Orthorhombic Cs4Ag2AsP from first principles

Cs4Ag2AsP was built from Cs4Au2AsSb (Amm2) by replacing Au by Ag, then replacing Sb by P.

Method
VASP relaxed the cell in HSE06, with PBE PAW potentials (P, As, Ag, Cs_sv), a 450 eV cutoff, Gaussian smearing of 0.02 eV, 25% exact exchange screened at 0.2 1/Å, and energies, forces and stresses corrected to twice the k-points along each axis by r2SCAN's change. A copy was also relaxed with r2SCAN (VASP) and the machine-learned potential MACE-MPA-0+D3(BJ).

Computing times, on virtual CPUs of a shared Intel Xeon server
Method | k-points | One run
HSE06 (VASP) | 3×3×3 | 4.7 min on 8 CPUs
r2SCAN (VASP) | 4×4×4 | 4.2 min on 1 CPU
mTASK (VASP) | 4×4×4 | 4.2 min on 1 CPU
mBJ (VASP) | 4×4×4 | 5.8 min on 1 CPU
CAM-B3LYP (VASP) | 2×2×2 | 3.6 min on 2 CPUs
MACE-MPA-0+D3(BJ) | n/a | under 1 s on 1 CPU
One run is the wall time to compute the 8-atom cell from scratch, at fixed geometry with those k-points, plus any analysis of its bands, orbitals and charges, which differs between methods. Semilocal runs correct the energies, forces and stresses of HSE06 (VASP) for a coarse k-mesh, and a single run's time leaves them out.

The formation energy's elemental references include orthorhombic P. The HSE06 k-mesh is coarse, which can put its gap about 0.05 eV off.

Structure
The crystal is orthorhombic (Amm2). Its primitive cell in extended XYZ format, in Å:
8
Lattice="6.5017 0 0 0 5.5547 4.0689 0 -5.5547 4.0689" pbc="T T T"
As 3.251 0 7.359
P 0 0 3.556
Cs 0 -3.657 4.31
Cs 0 3.657 4.31
Cs 3.251 1.876 2.596
Cs 3.251 -1.876 2.596
Ag 1.582 0 5.427
Ag 4.92 0 5.427

Properties
Method | Band gap (eV) | Formation energy (eV/atom) | Volume per atom (Å³) | Bulk modulus (GPa)
HSE06 | 1.65 | −0.372 | 36.74 | n/a
r2SCAN | 1.25 | −0.451 | 36.12 | n/a
MACE-MPA-0+D3(BJ) | n/a | −0.321 | 34.22 | 21

In HSE06 the valence edge is mainly As p, P p and Ag d; the conduction edge is mainly Ag p and Cs d. CAM-B3LYP typically makes a semiconductor's gap 2.5 eV too wide. The hybrid CAM-B3LYP in the program VASP disagrees on the band gap, giving 4.13 eV. mTASK in the program VASP disagrees on the band gap, giving 2.21 eV.

Stability
At 0 K, MACE-MPA-0+D3(BJ) finds no imaginary vibration in a supercell of 64 atoms.